Relaxed structures: HfNiAuAl

Films of HfNiAuAl with (10-10) faces were cut to different thicknesses. Each has the bulk's composition, and bare surfaces. The in-plane lattice was held at the bulk's, and all atoms relaxed.

HfNiAuAl (P-3m1), relaxed in r2SCAN+rVV10:
{"group": "P-3m1", "cell": {"a": 4.229, "c": 8.303}, "sites": [["Al", "1a", 0, 0, 0], ["Al", "1b", 0, 0, 0.5], ["Au", "2d", "1/3", "2/3", 0.6007], ["Hf", "2d", "1/3", "2/3", 0.2264], ["Ni", "2d", "1/3", "2/3", 0.9234]]}

The (10-10) surface of HfNiAuAl (P-3m1), 3.7 Å film, relaxed in r2SCAN:
8
Lattice="4.2404 0 0 0 8.3388 0 0 0 15.4431" pbc="T T F"
Au 0 5.013 6.258
Ni 0 7.659 6.559
Hf 0 1.973 6.903
Al 2.12 0 7.722
Al 2.12 4.169 7.722
Hf 0 6.366 8.54
Ni 0 0.68 8.884
Au 0 3.326 9.185

The (10-10) surface of HfNiAuAl (P-3m1), 3.7 Å film, relaxed in PBEsol:
8
Lattice="4.2314 0 0 0 8.2645 0 0 0 15.4431" pbc="T T F"
Au 0 4.96 6.282
Ni 0 7.586 6.572
Hf 0 1.959 6.881
Al 2.116 0 7.722
Al 2.116 4.132 7.722
Hf 0 6.305 8.562
Ni 0 0.679 8.871
Au 0 3.305 9.161

The (10-10) surface of HfNiAuAl (P-3m1), 3.7 Å film, relaxed in r2SCAN+rVV10:
8
Lattice="4.2296 0 0 0 8.3019 0 0 0 15.4431" pbc="T T F"
Au 0 4.99 6.265
Ni 0 7.621 6.565
Hf 0 1.968 6.893
Al 2.115 0 7.722
Al 2.115 4.151 7.722
Hf 0 6.334 8.55
Ni 0 0.681 8.878
Au 0 3.312 9.178

The (10-10) surface of HfNiAuAl (P-3m1), 7.3 Å film, relaxed in r2SCAN:
16
Lattice="4.2404 0 0 0 8.3388 0 0 0 19.1078" pbc="T T F"
Au 0 5.162 6.46
Ni 0 7.698 6.766
Hf 0 1.959 6.877
Al 2.12 3.989 7.358
Al 2.12 0.021 7.686
Ni 0 0.649 9.021
Hf 0 6.431 8.957
Au 0 3.376 9.163
Au 2.12 4.963 9.945
Ni 2.12 7.69 10.087
Hf 2.12 1.907 10.151
Al 0 8.318 11.422
Al 0 4.35 11.75
Hf 2.12 6.38 12.23
Ni 2.12 0.641 12.342
Au 2.12 3.177 12.647

The (10-10) surface of HfNiAuAl (P-3m1), 7.3 Å film, relaxed in PBEsol:
16
Lattice="4.2314 0 0 0 8.2645 0 0 0 19.1078" pbc="T T F"
Au 0 5.101 6.469
Ni 0 7.627 6.775
Hf 0 1.943 6.873
Al 2.116 3.954 7.372
Al 2.116 0.009 7.691
Ni 0 0.649 9.02
Hf 0 6.364 8.961
Au 0 3.353 9.153
Au 2.116 4.912 9.955
Hf 2.116 1.9 10.147
Ni 2.116 7.616 10.088
Al 0 8.256 11.416
Al 0 4.311 11.736
Hf 2.116 6.322 12.235
Ni 2.116 0.638 12.333
Au 2.116 3.164 12.639

The (10-10) surface of HfNiAuAl (P-3m1), 7.3 Å film, relaxed in r2SCAN+rVV10:
16
Lattice="4.2296 0 0 0 8.3019 0 0 0 19.1078" pbc="T T F"
Au 0 5.135 6.47
Ni 0 7.66 6.77
Hf 0 1.95 6.872
Al 2.115 3.972 7.366
Al 2.115 0.016 7.689
Ni 0 0.648 9.02
Hf 0 6.4 8.963
Au 0 3.364 9.157
Au 2.115 4.938 9.951
Hf 2.115 1.902 10.145
Ni 2.115 7.654 10.087
Al 0 8.286 11.419
Al 0 4.33 11.741
Hf 2.115 6.352 12.235
Ni 2.115 0.642 12.338
Au 2.115 3.167 12.638

The (10-10) surface of HfNiAuAl (P-3m1), 11.0 Å film, relaxed in r2SCAN:
24
Lattice="4.2404 0 0 0 8.3388 0 0 0 22.7725" pbc="T T F"
Au 0 5.125 6.514
Hf 0 1.863 6.736
Ni 0 7.64 6.79
Al 2.12 3.861 7.337
Al 2.12 0.022 7.737
Ni 0 0.654 9.007
Au 0 3.343 8.987
Hf 0 6.444 8.985
Au 2.12 4.966 10.067
Hf 2.12 1.913 10.212
Ni 2.12 7.702 10.184
Al 0 0 11.386
Al 0 4.169 11.386
Ni 2.12 0.637 12.589
Hf 2.12 6.426 12.561
Au 2.12 3.373 12.706
Hf 0 1.895 13.788
Au 0 4.995 13.785
Ni 0 7.685 13.766
Al 2.12 8.317 15.035
Al 2.12 4.477 15.435
Ni 0 0.699 15.982
Hf 0 6.475 16.037
Au 0 3.214 16.258

The (10-10) surface of HfNiAuAl (P-3m1), 11.0 Å film, relaxed in PBEsol:
24
Lattice="4.2314 0 0 0 8.2645 0 0 0 22.7725" pbc="T T F"
Au 0 5.066 6.528
Hf 0 1.853 6.735
Ni 0 7.573 6.801
Al 2.116 3.829 7.36
Al 2.116 0.019 7.746
Ni 0 0.656 9.008
Au 0 3.317 8.988
Hf 0 6.378 8.992
Au 2.116 4.914 10.064
Hf 2.116 1.904 10.219
Ni 2.116 7.63 10.186
Al 0 0 11.386
Al 0 4.132 11.386
Ni 2.116 0.635 12.586
Hf 2.116 6.361 12.553
Au 2.116 3.351 12.708
Hf 0 1.886 13.781
Au 0 4.947 13.784
Ni 0 7.608 13.765
Al 2.116 8.245 15.027
Al 2.116 4.436 15.413
Ni 0 0.691 15.971
Hf 0 6.411 16.037
Au 0 3.199 16.244

The (10-10) surface of HfNiAuAl (P-3m1), 11.0 Å film, relaxed in r2SCAN+rVV10:
24
Lattice="4.2296 0 0 0 8.3019 0 0 0 22.7725" pbc="T T F"
Au 0 5.098 6.526
Hf 0 1.859 6.737
Ni 0 7.606 6.797
Al 2.115 3.85 7.352
Al 2.115 0.021 7.744
Ni 0 0.653 9.011
Au 0 3.331 8.991
Hf 0 6.413 8.992
Au 2.115 4.94 10.071
Hf 2.115 1.907 10.214
Ni 2.115 7.665 10.186
Al 0 0 11.386
Al 0 4.151 11.386
Ni 2.115 0.637 12.586
Hf 2.115 6.395 12.558
Au 2.115 3.362 12.702
Hf 0 1.889 13.781
Au 0 4.971 13.781
Ni 0 7.649 13.762
Al 2.115 8.281 15.028
Al 2.115 4.452 15.42
Ni 0 0.696 15.975
Hf 0 6.443 16.035
Au 0 3.203 16.247
